Relaxed structures: Ti7Co3

One point defect at a time was put into Ti7Co3: Ti vacancy (site 1 of 3); Ti vacancy (site 3 of 3); H interstitial. The perfect cell has 40 atoms. Its lattice was held, and the atoms relaxed.

A neutral Ti vacancy (site 1 of 3) in Ti7Co3 (P63mc), 40-atom cell, relaxed in r2SCAN:
{"group": "P3m1", "cell": {"a": 8.196, "c": 10.438}, "sites": [["Co", "3d", 0.1946, 0.3892, 0.8631], ["Co", "3d", 0.23, 0.46, 0.4057], ["Co", "3d", 0.3771, 0.1886, 0.1265], ["Co", "3d", 0.3839, 0.1919, 0.6134], ["Ti", "1b", "1/3", "2/3", 0.0029], ["Ti", "1c", "2/3", "1/3", 0.2522], ["Ti", "1c", "2/3", "1/3", 0.749], ["Ti", "3d", 0.0669, 0.5334, 0.734], ["Ti", "3d", 0.0791, 0.5396, 0.2393], ["Ti", "3d", 0.122, 0.244, 0.584], ["Ti", "3d", 0.1309, 0.2619, 0.0793], ["Ti", "3d", 0.2633, 0.1316, 0.344], ["Ti", "3d", 0.2648, 0.1324, 0.8377], ["Ti", "3d", 0.5372, 0.0743, 0.4832], ["Ti", "3d", 0.5377, 0.0753, 0.9898]]}

A neutral Ti vacancy (site 1 of 3) in Ti7Co3 (P63mc), 40-atom cell, relaxed in PBEsol:
{"group": "P3m1", "cell": {"a": 8.159, "c": 10.274}, "sites": [["Co", "3d", 0.1942, 0.3884, 0.8624], ["Co", "3d", 0.2292, 0.4584, 0.4067], ["Co", "3d", 0.3773, 0.1887, 0.1259], ["Co", "3d", 0.3832, 0.1916, 0.6135], ["Ti", "1b", "1/3", "2/3", 0.0052], ["Ti", "1c", "2/3", "1/3", 0.2522], ["Ti", "1c", "2/3", "1/3", 0.751], ["Ti", "3d", 0.0684, 0.5342, 0.7317], ["Ti", "3d", 0.0801, 0.5401, 0.2373], ["Ti", "3d", 0.122, 0.2439, 0.5851], ["Ti", "3d", 0.1309, 0.2618, 0.0823], ["Ti", "3d", 0.2606, 0.1303, 0.344], ["Ti", "3d", 0.2636, 0.1318, 0.8392], ["Ti", "3d", 0.5377, 0.0753, 0.9884], ["Ti", "3d", 0.5379, 0.0758, 0.482]]}

A neutral Ti vacancy (site 3 of 3) in Ti7Co3 (P63mc), 40-atom cell, relaxed in r2SCAN:
39
Lattice="8.1958 0 0 -4.0979 7.0978 0 0 0 10.4381" pbc="T T T"
Ti -0.051 1.733 0.856
Ti -2.494 6.171 0.874
Ti 2.571 6.275 0.856
Ti 0.274 4.574 1.023
Co 2.274 1.354 1.242
Co 4.062 4.451 1.242
Co 5.72 1.429 1.261
Ti -1.801 3.703 2.526
Ti -0.01 6.806 2.526
Ti 3.867 2.499 2.673
Ti 6.625 0.907 3.481
Co 0.307 2.944 3.473
Co 1.702 5.36 3.473
Ti 1.508 0.883 3.58
Ti 4.087 5.35 3.58
Co -1.713 5.721 3.779
Ti 4.071 0.573 5.1
Ti 2.416 3.337 5.071
Ti 5.637 3.286 5.1
Ti -0.035 4.752 5.133
Ti -0.003 1.848 5.985
Ti -2.527 6.191 6.028
Ti 2.496 6.176 5.985
Co 5.89 1.331 6.449
Co 2.313 1.362 6.517
Co 4.075 4.413 6.517
Ti -1.571 3.808 7.672
Ti 1.595 3.811 7.679
Ti 0.015 6.554 7.672
Ti 4.119 2.354 7.856
Ti 6.577 0.934 8.765
Ti 1.597 0.953 8.792
Ti 4.071 5.239 8.792
Co 0.07 3.154 9.327
Co 1.401 5.46 9.327
Co -1.17 5.407 9.366
Ti 4.076 0.473 10.301
Ti 2.588 3.238 10.287
Ti 5.727 3.331 10.301

A neutral Ti vacancy (site 3 of 3) in Ti7Co3 (P63mc), 40-atom cell, relaxed in PBEsol:
39
Lattice="8.159 0 0 -4.0795 7.0659 0 0 0 10.2736" pbc="T T T"
Ti -0.057 1.737 0.86
Ti -2.479 6.142 0.868
Ti 2.547 6.247 0.86
Ti 0.25 4.566 1.014
Co 2.253 1.347 1.233
Co 5.705 1.417 1.241
Co 4.039 4.441 1.233
Ti -1.783 3.684 2.484
Ti -0.002 6.768 2.484
Ti 3.861 2.482 2.632
Ti 6.606 0.897 3.441
Co 0.325 2.927 3.399
Co 1.707 5.321 3.399
Ti 1.498 0.876 3.539
Ti 4.069 5.33 3.539
Co -1.717 5.702 3.721
Ti 4.061 0.575 4.998
Ti 2.423 3.311 4.972
Ti 5.612 3.261 4.998
Ti -0.029 4.727 5.057
Ti 0.003 1.839 5.919
Ti 2.488 6.144 5.919
Ti -2.521 6.166 5.983
Co 5.868 1.323 6.332
Co 2.311 1.351 6.409
Co 4.065 4.389 6.409
Ti -1.566 3.784 7.527
Ti 1.589 3.793 7.541
Ti 0.019 6.53 7.527
Ti 4.099 2.344 7.742
Ti 6.55 0.929 8.636
Ti 1.575 0.945 8.662
Ti 4.049 5.229 8.662
Co 0.057 3.137 9.16
Co -1.19 5.397 9.2
Co 1.391 5.448 9.16
Ti 4.054 0.478 10.131
Ti 2.572 3.225 10.134
Ti 5.693 3.316 10.131

A neutral H interstitial in Ti7Co3 (P63mc), 40-atom cell, relaxed in r2SCAN:
{"group": "P3m1", "cell": {"a": 8.196, "c": 10.438}, "sites": [["Co", "3d", 0.1909, 0.3818, 0.868], ["Co", "3d", 0.1921, 0.3842, 0.3672], ["Co", "3d", 0.3813, 0.1906, 0.6176], ["Co", "3d", 0.3899, 0.195, 0.1161], ["H", "1a", 0, 0, 0.2168], ["Ti", "1b", "1/3", "2/3", 0.4977], ["Ti", "1b", "1/3", "2/3", 0.9981], ["Ti", "1c", "2/3", "1/3", 0.2528], ["Ti", "1c", "2/3", "1/3", 0.7475], ["Ti", "3d", 0.0693, 0.5346, 0.2398], ["Ti", "3d", 0.0731, 0.5366, 0.7395], ["Ti", "3d", 0.1285, 0.2571, 0.0958], ["Ti", "3d", 0.1318, 0.2636, 0.5932], ["Ti", "3d", 0.2609, 0.1305, 0.3431], ["Ti", "3d", 0.2632, 0.1316, 0.8443], ["Ti", "3d", 0.5349, 0.0697, 0.9882], ["Ti", "3d", 0.5361, 0.0722, 0.4901]]}

A neutral H interstitial in Ti7Co3 (P63mc), 40-atom cell, relaxed in PBEsol:
{"group": "P3m1", "cell": {"a": 8.159, "c": 10.274}, "sites": [["Co", "3d", 0.1906, 0.3812, 0.8681], ["Co", "3d", 0.1915, 0.383, 0.367], ["Co", "3d", 0.3806, 0.1903, 0.6174], ["Co", "3d", 0.3877, 0.1939, 0.1163], ["H", "1a", 0, 0, 0.2187], ["Ti", "1b", "1/3", "2/3", 0.4976], ["Ti", "1b", "1/3", "2/3", 0.9981], ["Ti", "1c", "2/3", "1/3", 0.2531], ["Ti", "1c", "2/3", "1/3", 0.7479], ["Ti", "3d", 0.0704, 0.5352, 0.2388], ["Ti", "3d", 0.0737, 0.5369, 0.7385], ["Ti", "3d", 0.1281, 0.2563, 0.0963], ["Ti", "3d", 0.1309, 0.2617, 0.5941], ["Ti", "3d", 0.2601, 0.1301, 0.3441], ["Ti", "3d", 0.2614, 0.1307, 0.8449], ["Ti", "3d", 0.5354, 0.0709, 0.9874], ["Ti", "3d", 0.5364, 0.0728, 0.4892]]}
